Hf3ZrTa2Nb2Ge4 (C2)

This crystal was derived from Zr2TaNbGe2 (Immm) by replacing 75% of the Zr by Hf in an ordered pattern.

How was it computed?
The DFT code relaxed the cell in r2SCAN, with the DFT code's soft PAW datasets, plane waves to 500 eV, Gaussian smearing of 0.1 eV. A copy was also relaxed with the hybrid HSE06, PBEsol and the machine-learned potential SevenNet-l3i5.

Computing times, on virtual CPUs of a shared AMD EPYC server
Method | k-points | One run
r2SCAN | 6×6×6 | 2.8 min on 2 CPUs
PBEsol | 6×6×6 | 2.6 min on 1 CPU
HSE06 | 6×6×6 | 2.4 min on 12 CPUs
SevenNet-l3i5 | n/a | under 1 s on 1 CPU
One run is the wall time to compute the 12-atom cell from scratch, at fixed geometry with those k-points, plus any analysis of its bands, orbitals and charges, which differs between methods.

HSE06 tends to make a metal's bands too wide and its moments too large, so a GGA is often nearer to measurement. The density of states is a broadened average over interpolated bands, and can be 20% or more from the value at the Fermi level itself.

What does the calculation predict?
Formation energy (eV/atom): r2SCAN gives −0.683, HSE06 gives −0.730, PBEsol gives −0.672, SevenNet-l3i5 gives −0.606
Volume per atom (Å³): r2SCAN gives 18.34, HSE06 gives 18.31, PBEsol gives 17.93, SevenNet-l3i5 gives 18.48
Bulk modulus (GPa): SevenNet-l3i5 gives 147
Density of states within 0.4 eV of E_F (states/eV per atom): r2SCAN gives 0.45, HSE06 gives 0.37, PBEsol gives 0.49

It has no band gap in r2SCAN, and the states at the Fermi level are mainly Hf d, Ta d and Nb d. It has none in HSE06 either.

What is known of its stability?
At 0 K, r2SCAN finds no imaginary vibration at the zone centre.

Where are the atoms?
The crystal is monoclinic (C2). Its primitive cell in fractional coordinates:
a, b, c = 5.451, 5.451, 7.891 Å; α, β, γ = 89.67°, 110.21°, 90.94°
Ge 0.3645 0.5 0.7291
Ge 0.8646 0 0.7291
Ge 0.1349 0 0.2698
Ge 0.6359 0.5 0.2718
Hf 0.1767 0.5 0.3535
Hf 0.6766 0 0.3533
Hf 0.8235 0.5 0.647
Zr 0.3224 0 0.6449
Nb 0.2501 0.7497 0.0004
Nb 0.7503 0.2503 0.0004
Ta 0.7503 0.7497 0.0004
Ta 0.2501 0.2503 0.0004